IrPd2 (Cmmm)

The starting structure is that of Pd (Fm-3m), with 1/3 of the Pd replaced by Ir in one ordered arrangement.

VASP relaxed the cell in PBEsol, with PBE PAW potentials (Pd, Ir), a 450 eV cutoff, Gaussian smearing of 0.1 eV. A copy was also relaxed with the machine-learned potential PET-OMat-S.

Computing times, on virtual CPUs of a shared server
Method | k-points | One run
PBEsol (VASP) | 11×11×11 | 2.3 min on 4 CPUs
PET-OMat-S | n/a | under 1 s on 1 CPU
One run is the wall time to compute the 6-atom cell from scratch, at fixed geometry with those k-points, plus any analysis of its bands, orbitals and charges, which differs between methods.

The density of states is a broadened average over interpolated bands, and can be 20% or more from the value at the Fermi level itself.

{"space_group": "Cmmm (No. 65)", "abc_angstrom": [3.854, 11.593, 3.85], "angles": [90, 90, 90], "sites": [["Pd", "2b", 0, 0.5, 0], ["Pd", "4j", 0, 0.333, 0.5], ["Pd", "2d", 0, 0, 0.5], ["Ir", "4i", 0, 0.1719, 0]]}

At 0 K, PET-OMat-S finds no imaginary vibration in a supercell of 48 atoms. In PBEsol it is unstable against its elements.

Formation energy (eV/atom): PBEsol gives 0.134, PET-OMat-S gives 0.124
Volume per atom (Å³): PBEsol gives 14.34, PET-OMat-S gives 14.96
Bulk modulus (GPa): PET-OMat-S gives 204
Density of states at E_F (states/eV per atom): PBEsol gives 1.48

It has no band gap in PBEsol, and the states at the Fermi level are mainly Pd d and Ir d.